YHfGa6 (P4/mmm)

This crystal was modelled from ScHfGa6 (P4/mmm) by replacing Sc by Y.

We optimised the atoms and lattice with plane-wave r2SCAN in our DFT code, keeping the symmetry. For comparison we relaxed it with the hybrid HSE06 (our DFT code) and PBEsol (our DFT code).

Computing times, on virtual CPUs of a shared AMD EPYC server
Method | k-points | One run
r2SCAN (our DFT code) | 9×9×5 | 72 s on 1 CPU
PBEsol (our DFT code) | 9×9×5 | 32 s on 1 CPU
MS2 (GPAW) | 9×9×5 | not given
HSE06 (our DFT code) | 7×7×4 | 50 s on 4 CPUs
One run is the wall time to compute the 8-atom cell from scratch, at fixed geometry with those k-points, plus any analysis of its bands, orbitals and charges, which differs between methods.

The resistivity is only the part that phonons cause in a perfect, ordered crystal, by the Boltzmann equation with harmonic phonons and no thermal expansion. In tests, half of 74 compounds measured 1.1 to 2 times r2SCAN's value, or 1.2 to 2.1 times PBEsol's, in part from their defects. A quarter measured more, carbides often several times as much, and a few about a third less than was computed. Spin-orbit coupling is left out, and can matter with Hf: in tests with Ta, W, Re, Ir and Pt, leaving it out put the resistivity 4 to 36% low. The mean over directions is the inverse of the mean conductivity, and is near a polycrystal's value. HSE06 tends to make a metal's bands too wide and its moments too large, so a GGA is often nearer to measurement.

The crystal is tetragonal (P4/mmm). Its primitive cell in fractional coordinates:
a, b, c = 4.151, 4.151, 8.298 Å; α, β, γ = 90°, 90°, 90°
Y 0 0 0
Ga 0.5 0.5 0
Ga 0.5 0.5 0.5
Ga 0 0.5 0.2587
Ga 0 0.5 0.7413
Ga 0.5 0 0.2587
Ga 0.5 0 0.7413
Hf 0 0 0.5

Property | Method and value
Formation energy (eV/atom) | r2SCAN gives −0.467, HSE06 gives −0.497, PBEsol gives −0.501
Volume per atom (Å³) | r2SCAN gives 17.87, HSE06 gives 18.10, PBEsol gives 17.51
Resistivity from phonons at 300 K (mean over directions), in μΩ cm | r2SCAN gives 15.8, PBEsol gives 14.2
Bulk modulus (GPa) | PBEsol gives 90

It has no band gap in r2SCAN. It has none in HSE06 either.

At 0 K, r2SCAN finds no imaginary vibration in a supercell of 144 atoms, though the machine-learned potential PET-OMat-S finds a vibration that is very soft or unstable.